Crystal record: MoW3S7Te (P3m1)

MoW3S7Te was built from NbW3S7Te (P3m1; itself made from WS2 by substitution) by replacing Nb by Mo.

Method
The geometry is from r2SCAN+D3(BJ) (our DFT code, 500 eV cutoff) under symmetry constraints. Single-point runs followed with the hybrid HSE06+D3(BJ) (VASP). Values from rVV10 (our DFT code) follow a separate relaxation.

Computing times, on virtual CPUs of a shared AMD EPYC server
Method | k-points | One run
r2SCAN+D3(BJ) (our DFT code) | 11×11×1 | 81 s on 1 CPU
r2SCAN+D3(BJ) (VASP) | 11×11×1 | not given
rVV10 (our DFT code) | 11×11×1 | 55 s on 1 CPU
r2SCAN (VASP) | 11×11×1 | not given
SCAN+rVV10 (VASP) | 11×11×1 | not given
HSE06+D3(BJ) (VASP) | 10×10×1 | not given
HSE06+D3(BJ) (our DFT code) | 10×10×1 | 2 min on 4 CPUs
PBEsol+DMFT (w2dynamics) | 12×12×2 | not given
One run is the wall time to compute the 12-atom cell from scratch, at fixed geometry with those k-points, plus any analysis of its bands, orbitals and charges, which differs between methods. HSE06+D3(BJ) (VASP) takes its exact exchange from every second k-point along each axis. DMFT's k-points and times are for primitive cells, which can have fewer atoms, and one run covers its bands and all the iterations of its loop.

The HSE06+D3(BJ) k-mesh misses a band edge, which was reached by a step of 0.21 eV along the r2SCAN+D3(BJ) bands. Spin-orbit coupling is left out of the properties listed below, though the crystal holds Te and W. The formation energy's elemental references include the S8 molecule.

Structure
The crystal is trigonal (P3m1). Its primitive cell in extended XYZ format, in Å:
12
Lattice="3.2092 0 0 -1.6046 2.7793 0 0 0 25.2329" pbc="T T T"
S 0 1.853 7.971
S 1.605 0.926 1.8
S 0 1.853 11.064
S 1.605 0.926 4.894
S 0 1.853 20.264
S 1.605 0.926 14.131
S 1.605 0.926 17.213
Mo 0 1.853 15.671
Te 0 1.853 23.741
W 0 1.853 3.347
W 1.605 0.926 9.517
W 1.605 0.926 21.786

Properties
Method | Band gap (eV) | Formation energy (eV/atom) | Volume per atom (Å³) | Harmonic-mean electron mass (m_e)
r2SCAN+D3(BJ) | 0.33 | −0.865 | 18.75 | 0.424
HSE06+D3(BJ) | 0.78 | n/a | n/a | n/a
rVV10 | 0.25 | −0.766 | 19.46 | n/a

In r2SCAN+D3(BJ) the gap is indirect; the valence edge is mainly S p, W d and Mo d; the conduction edge is mainly W d. The tight-binding model GFN1-xTB disagrees on the volume per atom, giving 17.37 Å³. Dynamical mean-field theory (PBEsol+DMFT in w2dynamics; U = 3.2 eV and J = 0.53 eV on Mo d; a static U of 3 eV on S p and 2 eV on Te p) describes the paramagnet at 600 K. Such results depend on U and J, and a gap is typically 0.6 eV off. The paramagnet is an insulator, whose states are 3% Mo d just below the gap and 12% just above. It has a gap of about 0.3 eV and no large unscreened d moment.